Crystal record: Zr2SnPtS8 (P3m1)

Zr2SnPtS8 was built from Ti2SnPtS8 (P3m1; itself made from SnS2 by substitution) by replacing Ti by Zr.

Method
Our DFT code relaxed the cell in r2SCAN+rVV10, with our DFT code's soft PAW datasets, plane waves to 500 eV, Gaussian smearing of 0.02 eV. That geometry also served for the hybrid HSE06 (VASP). A copy was also relaxed with rVV10 (our DFT code).

Computing times, on virtual CPUs of a shared AMD EPYC server
Method | k-points | One run
r2SCAN+rVV10 (our DFT code) | 9×9×1 | 54 s on 1 CPU
rVV10 (our DFT code) | 9×9×1 | 37 s on 1 CPU
r2SCAN (VASP) | 9×9×1 | not given
HLE17 (VASP) | 9×9×1 | not given
r2SCAN0 (our DFT code) | 5×5×1 | 62 s on 2 CPUs
HSE06 (VASP) | 5×5×1 | not given
One run is the wall time to compute the 12-atom cell from scratch, at fixed geometry with those k-points, plus any analysis of its bands, orbitals and charges, which differs between methods.

Spin-orbit coupling is left out of the properties listed below, though the crystal holds Pt. The formation energy's elemental references include the S8 molecule.

Structure
The crystal is trigonal (P3m1). Its primitive cell in extended XYZ format, in Å:
12
Lattice="3.6346 0 0 -1.8173 3.1477 0 0 0 22.8417" pbc="T T T"
S 0 2.098 1.661
S 1.817 1.049 4.51
S 0 2.098 6.876
S 1.817 1.049 9.744
S 0 2.098 12.692
S 1.817 1.049 15.69
S 0 2.098 18.612
S 1.817 1.049 21.579
Zr 0 0 0.199
Zr 0 0 17.152
Sn 0 0 11.219
Pt 0 0 5.694

Properties
Band gap (eV): r2SCAN+rVV10 gives 0.86, HSE06 gives 1.35, rVV10 gives 0.54
Formation energy (eV/atom): r2SCAN+rVV10 gives −1.212, rVV10 gives −1.089
Volume per atom (Å³): r2SCAN+rVV10 gives 21.78, rVV10 gives 22.18
Bulk modulus (GPa): rVV10 gives 42

In r2SCAN+rVV10 the gap is indirect; the valence edge is mainly S p; the conduction edge is mainly Zr d and S p. r2SCAN0 typically makes a semiconductor's gap 0.7 eV too wide. The hybrid r2SCAN0 in our DFT code disagrees on the band gap, giving 2.17 eV. The tight-binding model GFN1-xTB has no result, as it relaxes the crystal to another structure.

Stability
At 0 K, r2SCAN+rVV10 finds no imaginary vibration at the zone centre.